Relaxed structures: MgSO4

In MgSO4, every Mg atom was replaced by Ca, Mn or Cd. Each began in the structure of MgSO4, and the atoms and the lattice relaxed within its symmetry.

CaSO4 (Cmcm), relaxed in PBEsol (VASP):
{"group": "Cmcm", "cell": {"a": 5.336, "b": 8.256, "c": 7.528}, "sites": [["Ca", "4a", 0, 0, 0], ["O", "8f", 0, 0.2679, 0.0864], ["O", "8g", 0.2288, 0.4706, 0.25], ["S", "4c", 0, 0.365, 0.25]]}

CdSO4 (Cmcm), held on the lattice of MgSO4, relaxed in PBEsol (VASP):
{"group": "Cmcm", "cell": {"a": 5.172, "b": 7.91, "c": 6.48}, "sites": [["Cd", "4a", 0, 0, 0], ["O", "8f", 0, 0.2793, 0.0591], ["O", "8g", 0.2256, 0.4928, 0.25], ["S", "4c", 0, 0.3754, 0.25]]}
